Crystal record: TaTcIrAl (P-43m)

TaTcIrAl was modelled from TaTcIrAl (F-43m) by rearranging the Al and Ta atoms into a pattern of space group P-43m.

How was it computed?
r2SCAN: meta-GGA DFT (VASP), gave the structure
HSE06: hybrid DFT (VASP), at the r2SCAN geometry
PBEsol: plane-wave DFT (VASP), relaxed for itself
PET-MAD-S 1.6: machine-learned potential, relaxed for itself

Computing times, on virtual CPUs of a shared Intel Xeon server
Method | k-points | One run
r2SCAN (VASP) | 5×5×5 | not given
PBEsol (VASP) | 5×5×5 | not given
LAK (VASP) | 5×5×5 | not given
MS1 (VASP) | 5×5×5 | not given
HSE06 (VASP) | 6×6×6 | not given
PET-MAD-S 1.6 | n/a | under 1 s on 1 CPU
PBEsol+DMFT (w2dynamics) | 6×6×6 | 13 min on 8 CPUs
One run is the wall time to compute the 16-atom cell from scratch, at fixed geometry with those k-points, plus any analysis of its bands, orbitals and charges, which differs between methods. HSE06 (VASP) takes its exact exchange from every second k-point along each axis. DMFT's k-points and times are for primitive cells, which can have fewer atoms, and one run covers its bands and all the iterations of its loop.

HSE06 tends to make a metal's bands too wide and its moments too large, so a GGA is often nearer to measurement. The density of states is a broadened average over interpolated bands, and can be 20% or more from the value at the Fermi level itself.

Where are the atoms?
data_TaTcIrAl
_symmetry_space_group_name_H-M 'P-43m'
_symmetry_Int_Tables_number 215
_cell_length_a 6.2
_cell_length_b 6.2
_cell_length_c 6.2
_cell_angle_alpha 90
_cell_angle_beta 90
_cell_angle_gamma 90
loop_
_atom_site_label
_atom_site_fract_x
_atom_site_fract_y
_atom_site_fract_z
Al1 0 0.5 0.5
Ta1 0 0 0
Tc1 0.2495 0.2495 0.7505
Ta2 0 0 0.5
Al2 0.5 0.5 0.5
Ir1 0.2556 0.2556 0.2556

What does the calculation predict?
Property | r2SCAN | HSE06 | PBEsol | PET-MAD-S 1.6
Formation energy (eV/atom) | −0.791 | n/a | −0.679 | −0.750
Volume per atom (Å³) | 14.90 | n/a | 14.69 | 14.89
Bulk modulus (GPa) | n/a | n/a | n/a | 215
Density of states within 0.4 eV of E_F (states/eV per atom) | 0.21 | 0.12 | 0.26 | n/a

It has no band gap in r2SCAN. It has none in HSE06 either. Dynamical mean-field theory (PBEsol+DMFT in w2dynamics; U = 4.2 eV and J = 0.58 eV on Tc d) describes the paramagnet at 600 K. Such results depend on U and J. The paramagnet is a Fermi liquid. It has a mass enhancement of 1.0 and no large unscreened d moment.

What is known of its stability?
At 0 K, PET-MAD-S 1.6 finds no imaginary vibration at the zone centre. In r2SCAN another ordering, of space group F-43m, lies 40 meV/atom lower.